Computed properties of SrCaPd2Al6 (Amm2)

This crystal was derived from SrPtAl3 (I4mm) by replacing 50% of the Sr by Ca in an ordered pattern, then replacing Pt by Pd.

r2SCAN: meta-GGA DFT, gave the structure
PET-OMat-S: machine-learned potential, relaxed for itself

Computing times, on virtual CPUs of a shared AMD EPYC server
Method | k-points | One run
r2SCAN | 6×6×6 | 1.7 min on 1 CPU
r2SCAN+rVV10 | 6×6×6 | 87 s on 1 CPU
HSE06 | 6×6×6 | 1.7 min on 6 CPUs
PET-OMat-S | n/a | under 1 s on 1 CPU
One run is the wall time to compute the 10-atom cell from scratch, at fixed geometry with those k-points, plus any analysis of its bands, orbitals and charges, which differs between methods.

The density of states is a broadened average over interpolated bands, and can be 20% or more from the value at the Fermi level itself.

Property | Method and value
Formation energy (eV/atom) | r2SCAN gives −0.571, PET-OMat-S gives −0.545
Volume per atom (Å³) | r2SCAN gives 20.28, PET-OMat-S gives 20.57
Bulk modulus (GPa) | PET-OMat-S gives 70
Density of states at E_F (states/eV per atom) | r2SCAN gives 0.39

It has no band gap in r2SCAN, and the states at the Fermi level are mainly Al p. It has none in HSE06 either.

At 0 K, PET-OMat-S finds no imaginary vibration in a supercell of 80 atoms.

The crystal is orthorhombic (Amm2). Its primitive cell in extended XYZ format, in Å:
10
Lattice="4.2901 4.2901 0 -4.2896 4.2896 0 -2.1451 -2.1451 5.5104" pbc="T T T"
Al 2.145 2.145 1.095
Al -2.145 2.145 1.16
Al 0.038 2.153 2.787
Al -0.037 6.427 2.787
Al 2.137 4.252 2.787
Al -2.137 4.327 2.787
Ca 2.145 2.145 5.51
Sr -2.145 2.145 5.484
Pd 0 4.29 4.146
Pd 0 0 4.101